Monoclinic Y2InGaAl3P7 from first principles

This crystal was modelled from In3GaAl3N7 (Cm; itself made from AlN by substitution) by replacing 66.7% of the In by Y in an ordered pattern, then replacing N by P.

Structure relaxed by r2SCAN in the program VASP. Also run on that structure: G0W0@r2SCAN (VASP).

Computing times, on virtual CPUs of a shared Intel Xeon server
Method | k-points | One run
r2SCAN (VASP) | 6×6×3 | 3.6 min on 6 CPUs
LAK (VASP) | 6×6×3 | 19 min on 2 CPUs
HSE06 (VASP) | 4×4×2 | 15 min on 16 CPUs
G0W0@r2SCAN (VASP) | 3×3×1 | 19 min on 16 CPUs
evGW0@r2SCAN (VASP) | 2×2×1 | 13 min on 16 CPUs
One run is the wall time to compute the 14-atom cell from scratch, at fixed geometry with those k-points, plus any analysis of its bands, orbitals and charges, which differs between methods.

The G0W0@r2SCAN k-mesh misses a band edge, which was reached by a step of 0.13 eV along the r2SCAN bands. The formation energy's elemental references include orthorhombic P.

data_Y2InGaAl3P7
_symmetry_space_group_name_H-M 'Cm'
_symmetry_Int_Tables_number 8
_cell_length_a 18.113
_cell_length_b 4.027
_cell_length_c 9.865
_cell_angle_alpha 90
_cell_angle_beta 111.78
_cell_angle_gamma 90
loop_
_atom_site_label
_atom_site_fract_x
_atom_site_fract_y
_atom_site_fract_z
P1 0.8419 0 0.8395
P2 0.1474 0 0.6713
P3 0.4448 0 0.5638
P4 0.6982 0 0.369
P5 0.0053 0 0.2625
P6 0.2803 0 0.1126
P7 0.589 0 0.947
Al1 0.2771 0 0.8653
Al2 0.5831 0 0.7052
Al3 0.7134 0 0.1399
Ga1 0.14 0 0.4232
Y1 0.0024 0 0.9878
Y2 0.8495 0 0.5708
In1 0.4274 0 0.2922

Property | Method and value
Band gap (eV) | r2SCAN gives 1.60, G0W0@r2SCAN gives 2.06
Formation energy (eV/atom) | r2SCAN gives −0.731
Volume per atom (Å³) | r2SCAN gives 23.86
Harmonic-mean hole mass (m_e) | r2SCAN gives 0.98

In r2SCAN the gap is nearly direct; the valence edge is mainly P p. The self-consistent evGW0@r2SCAN in the program VASP gives a band gap of 2.06 eV. PBEsol in the program VASP disagrees on the formation energy, giving −0.547 eV/atom.

At 0 K, the machine-learned potential PET-OMat-S+D3(BJ) finds it unstable against strain.